Relaxed structures: ZnGeN2

Biaxial strain was applied to ZnGeN2 in the (10-10) plane. Positive strain is tensile. Indices refer to the conventional cell of the ordered crystal (R-3m). The atoms and the rest of the lattice relaxed, so that the only stress is the imposed one.

ZnGeN2 (R-3m), +0.5% biaxial strain in the (10-10) plane, relaxed in PBEsol (VASP):
{"group": "C2/m", "cell": {"a": 5.107, "b": 2.971, "c": 5.321, "beta": 108.4}, "sites": [["Ge", "2d", 0, 0.5, 0.5], ["N", "4i", 0.2391, 0, 0.7191], ["Zn", "2a", 0, 0, 0]]}

ZnGeN2 (R-3m), +1% biaxial strain in the (10-10) plane, relaxed in PBEsol (VASP):
{"group": "C2/m", "cell": {"a": 5.093, "b": 2.986, "c": 5.333, "beta": 107.92}, "sites": [["Ge", "2d", 0, 0.5, 0.5], ["N", "4i", 0.2376, 0, 0.7186], ["Zn", "2a", 0, 0, 0]]}

ZnGeN2 (R-3m), +1.5% biaxial strain in the (10-10) plane, relaxed in PBEsol (VASP):
{"group": "C2/m", "cell": {"a": 5.079, "b": 3.001, "c": 5.339, "beta": 107.25}, "sites": [["Ge", "2d", 0, 0.5, 0.5], ["N", "4i", 0.2347, 0, 0.7179], ["Zn", "2a", 0, 0, 0]]}

ZnGeN2 (R-3m), +1.5% biaxial strain in the (10-10) plane, other dimensions held, relaxed in PBEsol (VASP):
{"group": "C2/m", "cell": {"a": 5.121, "b": 3.001, "c": 5.378, "beta": 108.51}, "sites": [["Ge", "2d", 0, 0.5, 0.5], ["N", "4i", 0.2406, 0, 0.718], ["Zn", "2a", 0, 0, 0]]}
